Relaxed structures: Ge3Si5

One point defect at a time was put into Ge3Si5: Si vacancy (next to 3 Ge and 1 Si); Ge-on-Si antisite (next to 3 Ge and 1 Si); Si vacancy (next to 4 Si). The perfect cell has 64 atoms. Its lattice was held, and the atoms relaxed.

A neutral Si vacancy (next to 3 Ge and 1 Si) in Ge3Si5 (I-42m), 64-atom cell, spin-polarized, relaxed in r2SCAN:
63
Lattice="0 -11.0385 0 -11.0385 0 0 5.5192 -5.5192 -11.038" pbc="T T T"
Si -2.778 -13.803 -11.027
Si 2.761 -13.799 -11.027
Ge 5.512 -11.06 -11.024
Si 2.765 -8.261 -11.027
Ge -5.518 -5.52 -11.03
Ge 0.022 -5.512 -11.024
Si -1.399 -12.444 -9.674
Si -4.125 -9.645 -9.673
Si 1.405 -9.64 -9.674
Si -1.393 -6.914 -9.673
Si 1.449 -15.172 -9.623
Si -4.16 -15.148 -9.635
Si 4.134 -12.487 -9.623
Si 4.109 -6.878 -9.635
Ge 0.007 -13.802 -8.284
Ge -2.77 -11.053 -8.285
Ge 2.764 -11.045 -8.284
Ge -5.525 -8.279 -8.289
Ge 0.015 -8.269 -8.285
Ge -2.76 -5.514 -8.289
Ge -5.63 -13.932 -8.14
Ge 2.893 -5.408 -8.14
Si -4.193 -12.435 -6.898
Si 1.376 -12.414 -6.892
Si -6.881 -9.678 -6.889
Si -1.362 -9.677 -6.892
Si -4.182 -6.857 -6.905
Si 1.397 -6.846 -6.898
Si -1.361 -4.157 -6.889
Si -5.557 -5.481 -5.586
Ge -8.23 -2.809 -5.586
Ge -2.761 -13.792 -5.528
Si -5.517 -11.042 -5.528
Si 0.004 -11.042 -5.517
Ge -2.768 -8.271 -5.52
Ge 2.753 -8.278 -5.528
Si 0.004 -5.522 -5.528
Si -6.879 -12.421 -4.184
Si -1.361 -12.402 -4.156
Si -4.164 -9.674 -4.16
Si 1.363 -9.678 -4.156
Si -1.365 -6.874 -4.16
Si -6.892 -6.847 -4.193
Si 1.382 -4.159 -4.184
Si -4.191 -4.147 -4.193
Ge -8.278 -11.051 -2.769
Ge -2.759 -11.033 -2.762
Ge -5.522 -8.261 -2.775
Ge -0.005 -8.28 -2.762
Ge -8.284 -5.517 -2.765
Ge -2.778 -5.516 -2.775
Ge -5.521 -2.755 -2.765
Ge 0.012 -2.76 -2.769
Si -6.918 -9.637 -1.364
Si -1.398 -9.64 -1.362
Si -9.644 -6.921 -1.365
Si -4.123 -6.915 -1.368
Si -6.918 -4.121 -1.372
Si -1.402 -4.12 -1.364
Si -9.638 -1.401 -1.367
Si -4.117 -1.394 -1.365
Ge -5.521 -5.518 -0.001
Si -8.277 -2.762 -0.001

A neutral Si vacancy (next to 3 Ge and 1 Si) in Ge3Si5 (I-42m), 64-atom cell, spin-polarized, relaxed in PBEsol:
63
Lattice="0 -11.0254 0 -11.0254 0 0 5.5127 -5.5127 -11.0248" pbc="T T T"
Si -2.788 -13.792 -11.006
Si 2.756 -13.781 -11.007
Ge -5.522 -11.056 -11.002
Si 2.766 -8.238 -11.006
Ge -5.514 -5.512 -11.01
Ge 0.031 -5.503 -11.002
Si -1.401 -12.431 -9.665
Si -4.123 -9.631 -9.661
Si 1.405 -9.624 -9.665
Si -1.394 -6.902 -9.661
Si 1.458 -15.153 -9.594
Si -4.176 -15.123 -9.601
Si 4.127 -12.484 -9.594
Si 4.098 -6.85 -9.601
Ge 0.007 -13.779 -8.27
Ge -2.774 -11.045 -8.272
Ge 2.754 -11.032 -8.27
Ge -5.519 -8.263 -8.275
Ge 0.019 -8.252 -8.272
Ge -2.762 -5.506 -8.275
Ge -5.685 -13.959 -8.065
Ge 2.934 -5.341 -8.065
Si -4.199 -12.428 -6.886
Si 1.387 -12.412 -6.869
Si -6.873 -9.667 -6.88
Si -1.356 -9.669 -6.878
Si -4.186 -6.84 -6.884
Si 1.403 -6.826 -6.886
Si -1.358 -4.152 -6.88
Si -5.61 -5.415 -5.655
Ge -8.127 -2.899 -5.708
Ge -2.762 -13.78 -5.517
Si -5.515 -11.033 -5.517
Si 0.011 -11.036 -5.508
Ge -2.768 -8.257 -5.512
Ge 2.754 -8.264 -5.517
Si 0.008 -5.51 -5.517
Si -6.888 -12.437 -4.214
Si -4.164 -9.664 -4.153
Si -1.361 -6.862 -4.153
Si -6.867 -6.82 -4.207
Si -4.205 -4.158 -4.207
Si 1.412 -4.137 -4.214
Si -1.358 -12.39 -4.148
Si 1.365 -9.667 -4.148
Ge -8.261 -11.053 -2.775
Ge -2.755 -11.02 -2.757
Ge -0.006 -8.271 -2.757
Ge -5.521 -8.244 -2.774
Ge -8.274 -5.508 -2.774
Ge -2.781 -5.504 -2.774
Ge -5.517 -2.751 -2.774
Ge 0.028 -2.765 -2.775
Si -6.912 -9.628 -1.361
Si -1.399 -9.626 -1.355
Si -9.631 -6.912 -1.365
Si -4.118 -6.907 -1.364
Si -6.911 -4.114 -1.376
Si -1.397 -4.114 -1.361
Si -9.625 -1.4 -1.364
Si -4.113 -1.395 -1.365
Ge -5.517 -5.508 -0.002
Si -8.265 -2.76 0.001

A neutral Ge-on-Si antisite (next to 3 Ge and 1 Si) in Ge3Si5 (I-42m), 64-atom cell, relaxed in r2SCAN:
64
Lattice="0 -11.0385 0 -11.0385 0 0 5.5192 -5.5192 -11.038" pbc="T T T"
Si -4.115 -15.159 -9.678
Si 1.392 -15.16 -9.678
Si -1.398 -12.436 -9.671
Si 4.121 -12.43 -9.678
Si -4.12 -9.639 -9.671
Si 1.398 -9.641 -9.671
Si -1.399 -6.918 -9.671
Si 4.12 -6.924 -9.678
Ge -5.498 -13.776 -8.301
Ge 0 -13.798 -8.278
Ge -2.757 -11.035 -8.278
Ge 2.76 -11.038 -8.278
Ge -5.52 -8.279 -8.278
Ge -0.003 -8.282 -8.278
Ge -2.76 -5.519 -8.278
Ge 2.737 -5.541 -8.301
Si -4.153 -12.394 -6.886
Si 1.355 -12.394 -6.886
Si -6.881 -9.677 -6.886
Si -1.361 -9.677 -6.885
Si -4.152 -6.886 -6.884
Si 1.356 -6.886 -6.886
Ge -6.879 -4.16 -6.884
Si -1.361 -4.158 -6.886
Ge 2.738 -13.776 -5.497
Si -5.52 -11.038 -5.519
Si -0.003 -11.035 -5.519
Ge -2.756 -8.282 -5.519
Ge 2.76 -8.279 -5.519
Si -5.498 -5.541 -5.498
Si 0 -5.519 -5.519
Ge -2.76 -2.76 -5.519
Si -1.362 -12.399 -4.153
Si -4.157 -9.678 -4.153
Si 1.361 -9.677 -4.153
Si -1.36 -6.881 -4.153
Si -6.881 -12.394 -4.146
Si -6.879 -6.887 -4.146
Si -4.152 -4.159 -4.146
Si 1.355 -4.157 -4.146
Ge -8.281 -11.034 -2.757
Ge -2.76 -11.039 -2.759
Ge -5.517 -8.283 -2.756
Ge 0.001 -8.278 -2.759
Ge -8.278 -5.519 -2.76
Ge -2.755 -5.521 -2.756
Ge -5.52 -2.761 -2.76
Ge -0.004 -2.758 -2.757
Si -6.918 -9.64 -1.367
Si -1.398 -9.64 -1.368
Si -9.639 -6.917 -1.367
Si -4.12 -6.918 -1.366
Si -6.918 -4.121 -1.365
Si -1.398 -4.121 -1.367
Si -9.641 -1.398 -1.366
Si -4.122 -1.399 -1.367
Si -8.275 -8.277 -0.003
Si -2.759 -8.279 -0.001
Ge -5.519 -5.52 0
Ge 0.002 -5.515 -0.003
Si -8.28 -2.759 0
Si -2.761 -2.764 -0.003
Ge -5.524 -0.002 -0.003
Ge -0.001 0.001 0

A neutral Ge-on-Si antisite (next to 3 Ge and 1 Si) in Ge3Si5 (I-42m), 64-atom cell, relaxed in PBEsol:
64
Lattice="0 -11.0254 0 -11.0254 0 0 5.5127 -5.5127 -11.0248" pbc="T T T"
Si -4.108 -15.14 -9.668
Si 1.391 -15.14 -9.668
Si -1.397 -12.422 -9.66
Si 4.115 -12.416 -9.668
Si -4.114 -9.627 -9.66
Si 1.397 -9.628 -9.66
Si -1.399 -6.911 -9.66
Si 4.115 -6.917 -9.668
Ge -5.49 -13.758 -8.292
Ge 0 -13.782 -8.269
Ge -2.753 -11.022 -8.268
Ge 2.757 -11.025 -8.269
Ge -5.513 -8.269 -8.268
Ge -0.003 -8.272 -8.268
Ge -2.757 -5.512 -8.268
Ge 2.733 -5.535 -8.292
Si -4.148 -12.378 -6.876
Si 1.352 -12.378 -6.877
Si -6.871 -9.667 -6.876
Si -1.359 -9.667 -6.876
Si -4.148 -6.878 -6.876
Si 1.353 -6.877 -6.876
Ge -6.87 -4.156 -6.875
Si -1.359 -4.154 -6.876
Ge 2.733 -13.759 -5.489
Si -5.513 -11.025 -5.512
Si -0.003 -11.022 -5.513
Ge -2.753 -8.273 -5.512
Ge 2.757 -8.269 -5.513
Si -5.49 -5.535 -5.49
Si 0 -5.512 -5.512
Ge -2.757 -2.757 -5.513
Si -6.872 -12.377 -4.141
Si -1.359 -12.384 -4.149
Si -4.153 -9.668 -4.149
Si 1.358 -9.666 -4.149
Si -6.87 -6.878 -4.141
Si -1.358 -6.872 -4.149
Si -4.147 -4.155 -4.141
Si 1.352 -4.154 -4.141
Ge -8.271 -11.021 -2.753
Ge -2.757 -11.026 -2.756
Ge -5.51 -8.274 -2.753
Ge 0.001 -8.268 -2.756
Ge -8.268 -5.512 -2.756
Ge -2.751 -5.515 -2.753
Ge -5.513 -2.758 -2.756
Ge -0.005 -2.754 -2.753
Si -6.91 -9.628 -1.364
Si -1.398 -9.628 -1.365
Si -9.627 -6.909 -1.365
Si -4.114 -6.911 -1.364
Si -6.91 -4.115 -1.363
Si -1.398 -4.115 -1.364
Si -9.629 -1.397 -1.364
Si -4.116 -1.399 -1.365
Si -8.264 -8.267 -0.003
Si -2.756 -8.27 -0.001
Ge -5.512 -5.513 0
Ge 0.002 -5.508 -0.003
Si -8.27 -2.756 0
Si -2.758 -2.761 -0.003
Ge -5.518 -0.002 -0.003
Ge -0.001 0.001 0

A neutral Si vacancy (next to 4 Si) in Ge3Si5 (I-42m), 64-atom cell, relaxed in r2SCAN:
{"group": "I-42m", "cell": {"a": 11.038, "c": 22.076}, "sites": [["Ge", "4d", 0, 0.5, 0.25], ["Ge", "4e", 0, 0, 0.2504], ["Ge", "8i", 0.248, 0.248, 0.4999], ["Ge", "16j", 0.0003, 0.2505, 0.1251], ["Ge", "16j", 0.0009, 0.2456, 0.6224], ["Si", "2a", 0, 0, 0], ["Si", "4c", 0, 0.5, 0], ["Si", "8i", 0.1136, 0.1136, 0.5544], ["Si", "8i", 0.124, 0.124, 0.0621], ["Si", "8i", 0.1264, 0.1264, 0.8118], ["Si", "8i", 0.1266, 0.1266, 0.3127], ["Si", "8i", 0.2498, 0.2498, 0.7501], ["Si", "16j", 0.1233, 0.3765, 0.4381], ["Si", "16j", 0.1262, 0.3711, 0.6873]]}

A neutral Si vacancy (next to 4 Si) in Ge3Si5 (I-42m), 64-atom cell, relaxed in PBEsol:
{"group": "I-42m", "cell": {"a": 11.025, "c": 22.05}, "sites": [["Ge", "4d", 0, 0.5, 0.25], ["Ge", "4e", 0, 0, 0.2506], ["Ge", "8i", 0.2453, 0.2453, 0.5005], ["Ge", "16j", 0.0002, 0.2508, 0.1251], ["Ge", "16j", 0.0019, 0.2432, 0.6213], ["Si", "2a", 0, 0, 0], ["Si", "4c", 0, 0.5, 0], ["Si", "8i", 0.1042, 0.1042, 0.5501], ["Si", "8i", 0.125, 0.125, 0.062], ["Si", "8i", 0.1264, 0.1264, 0.8118], ["Si", "8i", 0.1266, 0.1266, 0.313], ["Si", "8i", 0.2498, 0.2498, 0.7501], ["Si", "16j", 0.1229, 0.3758, 0.4382], ["Si", "16j", 0.1258, 0.37, 0.687]]}
